Relaxed structures: PdTe2Br6

Hydrostatic pressure was applied to PdTe2Br6. The atoms and the lattice relaxed at each pressure.

PdTe2Br6 (P-1), relaxed in rVV10:
{"group": "P-1", "cell": {"a": 5.131, "b": 6.766, "c": 9.172, "alpha": 106.39, "beta": 95.48, "gamma": 98.58}, "sites": [["Br", "2i", 0.0941, 0.5566, 0.2252], ["Br", "2i", 0.2721, 0.1972, 0.4658], ["Br", "2i", 0.322, 0.116, 0.8389], ["Pd", "1a", 0, 0, 0], ["Te", "2i", 0.3682, 0.2603, 0.2131]]}

PdTe2Br6 (P-1), at 2 GPa, relaxed in rVV10:
{"group": "P-1", "cell": {"a": 5.305, "b": 6.2, "c": 8.716, "alpha": 102.73, "beta": 95.58, "gamma": 102.23}, "sites": [["Br", "2i", 0.0696, 0.5822, 0.2312], ["Br", "2i", 0.2883, 0.1945, 0.4702], ["Br", "2i", 0.3288, 0.0799, 0.8218], ["Pd", "1a", 0, 0, 0], ["Te", "2i", 0.3651, 0.2971, 0.2095]]}

PdTe2Br6 (P-1), at 6 GPa, relaxed in rVV10:
{"group": "P-1", "cell": {"a": 5.007, "b": 6.073, "c": 8.72, "alpha": 106.15, "beta": 97.32, "gamma": 101.35}, "sites": [["Br", "2i", 0.0811, 0.572, 0.2307], ["Br", "2i", 0.27, 0.1871, 0.4751], ["Br", "2i", 0.3376, 0.128, 0.8384], ["Pd", "1a", 0, 0, 0], ["Te", "2i", 0.4007, 0.2829, 0.2265]]}

PdTe2Br6 (P-1), at 8 GPa, relaxed in rVV10:
{"group": "P-1", "cell": {"a": 4.156, "b": 6.734, "c": 9.044, "alpha": 110.63, "beta": 100.47, "gamma": 95.73}, "sites": [["Br", "2i", 0.1216, 0.6748, 0.2231], ["Br", "2i", 0.2649, 0.2877, 0.4715], ["Br", "2i", 0.4791, 0.3056, 0.122], ["Pd", "1a", 0, 0, 0], ["Te", "2i", 0.1916, 0.0017, 0.7446]]}
